Relaxed structures: Ga7P3As4

In Ga7P3As4, one As atom in 8 (site 2 of 2) was replaced by Se, Te or Bi. All runs used one cell of 28 atoms, in which the atoms and the lattice relaxed.

Ga7P3As4 (R3), relaxed in r2SCAN (VASP):
{"group": "R3", "cell": {"a": 10.422, "c": 9.651}, "sites": [["As", "3a", 0, 0, 0.1731], ["As", "9b", 0.1424, 0.4275, 0.1802], ["Ga", "3a", 0, 0, 0.426], ["Ga", "9b", 0.0424, 0.8022, 0.0909], ["Ga", "9b", 0.1465, 0.4339, 0.4337], ["P", "9b", 0.0462, 0.8095, 0.8455]]}

Ga7P3As4 (R3), relaxed in PBEsol (VASP):
{"group": "R3", "cell": {"a": 10.403, "c": 9.633}, "sites": [["As", "3a", 0, 0, 0.1727], ["As", "9b", 0.1424, 0.4274, 0.1804], ["Ga", "3a", 0, 0, 0.4258], ["Ga", "9b", 0.0422, 0.8019, 0.0906], ["Ga", "9b", 0.1466, 0.4341, 0.4341], ["P", "9b", 0.0461, 0.8094, 0.8454]]}

Se substituting for As (site 2 of 2) in Ga7P3As4 (R3), 1 in 8, relaxed in r2SCAN (VASP):
{"group": "R3", "cell": {"a": 10.475, "c": 19.349}, "sites": [["As", "3a", 0, 0, 0.5866], ["As", "9b", 0.0467, 0.8085, 0.7571], ["As", "9b", 0.0494, 0.8085, 0.2564], ["Ga", "3a", 0, 0, 0.2178], ["Ga", "3a", 0, 0, 0.7129], ["Ga", "9b", 0.0462, 0.8137, 0.3832], ["Ga", "9b", 0.0466, 0.8136, 0.884], ["Ga", "9b", 0.1279, 0.4162, 0.7108], ["Ga", "9b", 0.1353, 0.4276, 0.2121], ["P", "9b", 0.1437, 0.4305, 0.5892], ["P", "9b", 0.1439, 0.4308, 0.0893], ["Se", "3a", 0, 0, 0.0862]]}

Se substituting for As (site 2 of 2) in Ga7P3As4 (R3), 1 in 8, relaxed in PBEsol (VASP):
{"group": "R3", "cell": {"a": 10.454, "c": 19.314}, "sites": [["As", "3a", 0, 0, 0.5864], ["As", "9b", 0.0467, 0.8084, 0.7572], ["As", "9b", 0.0497, 0.8084, 0.2565], ["Ga", "3a", 0, 0, 0.2175], ["Ga", "3a", 0, 0, 0.7127], ["Ga", "9b", 0.0461, 0.8139, 0.3833], ["Ga", "9b", 0.0462, 0.8134, 0.8841], ["Ga", "9b", 0.1278, 0.4165, 0.7108], ["Ga", "9b", 0.1347, 0.4275, 0.212], ["P", "9b", 0.1436, 0.4309, 0.5891], ["P", "9b", 0.1441, 0.4309, 0.0894], ["Se", "3a", 0, 0, 0.086]]}

Te substituting for As (site 2 of 2) in Ga7P3As4 (R3), 1 in 8, relaxed in r2SCAN (VASP):
{"group": "R3", "cell": {"a": 10.532, "c": 19.473}, "sites": [["As", "3a", 0, 0, 0.5864], ["As", "9b", 0.0455, 0.8093, 0.7576], ["As", "9b", 0.0498, 0.8068, 0.2575], ["Ga", "3a", 0, 0, 0.2248], ["Ga", "3a", 0, 0, 0.7127], ["Ga", "9b", 0.0432, 0.8106, 0.3835], ["Ga", "9b", 0.0478, 0.8145, 0.8841], ["Ga", "9b", 0.1189, 0.405, 0.7087], ["Ga", "9b", 0.1362, 0.4282, 0.2114], ["P", "9b", 0.1428, 0.4286, 0.588], ["P", "9b", 0.1437, 0.434, 0.089], ["Te", "3a", 0, 0, 0.0868]]}

Te substituting for As (site 2 of 2) in Ga7P3As4 (R3), 1 in 8, relaxed in PBEsol (VASP):
{"group": "R3", "cell": {"a": 10.507, "c": 19.428}, "sites": [["As", "3a", 0, 0, 0.5861], ["As", "9b", 0.0452, 0.809, 0.7578], ["As", "9b", 0.0502, 0.8068, 0.2575], ["Ga", "3a", 0, 0, 0.2243], ["Ga", "3a", 0, 0, 0.7126], ["Ga", "9b", 0.0438, 0.8113, 0.3837], ["Ga", "9b", 0.0471, 0.8141, 0.8845], ["Ga", "9b", 0.1188, 0.4049, 0.7086], ["Ga", "9b", 0.1355, 0.428, 0.2112], ["P", "9b", 0.1427, 0.4289, 0.588], ["P", "9b", 0.144, 0.4339, 0.089], ["Te", "3a", 0, 0, 0.0864]]}

Bi substituting for As (site 2 of 2) in Ga7P3As4 (R3), 1 in 8, relaxed in r2SCAN (VASP):
{"group": "R3", "cell": {"a": 10.505, "c": 19.457}, "sites": [["As", "3a", 0, 0, 0.5862], ["As", "9b", 0.0456, 0.8102, 0.7576], ["As", "9b", 0.0493, 0.8066, 0.2584], ["Bi", "3a", 0, 0, 0.0871], ["Ga", "3a", 0, 0, 0.2229], ["Ga", "3a", 0, 0, 0.7129], ["Ga", "9b", 0.0421, 0.809, 0.384], ["Ga", "9b", 0.0476, 0.8144, 0.8841], ["Ga", "9b", 0.1223, 0.409, 0.7094], ["Ga", "9b", 0.1367, 0.4274, 0.2105], ["P", "9b", 0.1412, 0.4266, 0.588], ["P", "9b", 0.1426, 0.4347, 0.0883]]}

Bi substituting for As (site 2 of 2) in Ga7P3As4 (R3), 1 in 8, relaxed in PBEsol (VASP):
{"group": "R3", "cell": {"a": 10.485, "c": 19.421}, "sites": [["As", "3a", 0, 0, 0.5861], ["As", "9b", 0.0456, 0.81, 0.7578], ["As", "9b", 0.0496, 0.8067, 0.2584], ["Bi", "3a", 0, 0, 0.0866], ["Ga", "3a", 0, 0, 0.2226], ["Ga", "3a", 0, 0, 0.7129], ["Ga", "9b", 0.0419, 0.8091, 0.3842], ["Ga", "9b", 0.0473, 0.8144, 0.8844], ["Ga", "9b", 0.1216, 0.4085, 0.7092], ["Ga", "9b", 0.1363, 0.4273, 0.2103], ["P", "9b", 0.1412, 0.4267, 0.588], ["P", "9b", 0.1426, 0.4348, 0.0883]]}
